Relaxed structures: Cd3Hg2S4Se

Films of Cd3Hg2S4Se with (11-20) faces were cut to different thicknesses. Each has the bulk's composition, and bare surfaces. Indices refer to the conventional cell of the ordered crystal (R3m). The in-plane lattice was held at the bulk's, and all atoms relaxed.

The (11-20) surface of Cd3Hg2S4Se (R3m), 4.2 Å film, relaxed in PBE:
20
Lattice="17.4922 0 0 -1.0322 7.287 0 0 0 15.1246" pbc="T T F"
Se 7.312 4.629 6.165
S 11.496 0.219 6.35
S 4.274 1.568 6.335
S 14.558 3.15 6.396
S 0.136 6.061 6.383
Cd 13.74 0.931 7.201
Cd 6.509 2.351 7.18
Cd 16.818 3.848 7.208
Hg 9.657 5.234 7.184
Hg 2.431 6.623 7.242
Cd 17.334 0.204 7.916
Hg 10.174 1.59 7.94
Hg 2.947 2.98 7.883
Cd 13.224 4.575 7.923
Cd 5.993 5.994 7.945
S 0.652 2.417 8.741
S 14.042 6.793 8.729
S 10.98 3.862 8.775
S 3.758 5.212 8.789
Se 7.828 0.985 8.959

The (11-20) surface of Cd3Hg2S4Se (R3m), 6.4 Å film, relaxed in PBE:
30
Lattice="17.4922 0 0 -1.0322 7.287 0 0 0 17.2491" pbc="T T F"
Se 7.154 4.749 6.243
S 11.434 0.352 6.367
S 4.115 1.793 6.368
S 14.463 3.239 6.431
S -0.035 6.11 6.42
Cd 13.803 0.897 6.902
Cd 6.509 2.306 6.856
Cd 16.839 3.755 6.938
Hg 9.606 5.314 6.889
Hg 2.305 6.779 6.89
Se 7.892 0.955 8.625
Hg 10.645 1.333 8.625
S 0.645 2.383 8.625
Hg 3.293 2.784 8.625
S 10.947 3.939 8.625
Cd 13.516 4.231 8.625
S 3.647 5.366 8.625
Cd 6.215 5.626 8.625
S 14.007 6.788 8.625
Cd -0.924 7.13 8.625
Cd 13.803 0.897 10.347
Cd 16.839 3.755 10.311
Cd 6.509 2.306 10.393
Hg 9.606 5.314 10.361
Hg 2.305 6.779 10.359
S 14.463 3.239 10.818
S -0.035 6.11 10.829
S 11.434 0.352 10.883
S 4.115 1.793 10.882
Se 7.154 4.749 11.006

The (11-20) surface of Cd3Hg2S4Se (R3m), 8.5 Å film, relaxed in PBE:
40
Lattice="17.4922 0 0 -1.0322 7.287 0 0 0 19.3737" pbc="T T F"
Se 7.222 4.73 6.148
S 11.479 0.246 6.315
S 4.112 1.687 6.299
S 14.446 3.222 6.401
S 0.003 6.146 6.426
Cd 6.432 2.375 6.953
Cd 13.771 0.921 7.07
Cd 16.759 3.849 7.064
Hg 9.614 5.248 7.076
Hg 2.343 6.699 7.125
Hg 10.426 1.525 8.182
Hg 3.101 2.943 8.215
Cd 6.181 5.731 8.369
Cd 13.443 4.314 8.452
Cd -0.964 7.237 8.499
Se 7.807 1.028 8.711
S 0.58 2.473 8.706
S 13.989 6.829 8.749
S 10.925 3.95 8.778
S 3.669 5.359 8.78
S 11.441 0.306 10.595
S 4.185 1.716 10.593
S 14.505 3.186 10.625
Se 7.291 4.672 10.662
S 0.064 6.116 10.668
Cd 13.959 0.671 10.921
Cd -0.448 3.593 10.875
Cd 6.698 2.087 11.005
Hg 9.91 5.169 11.191
Hg 2.585 6.586 11.158
Hg 2.859 3.056 12.249
Cd 17.275 0.206 12.31
Hg 10.13 1.605 12.298
Cd 13.254 4.564 12.304
Cd 5.915 6.019 12.421
S 0.519 2.503 12.948
S 13.93 6.865 12.973
S 10.963 3.89 13.058
S 3.596 5.33 13.075
Se 7.738 1.087 13.226
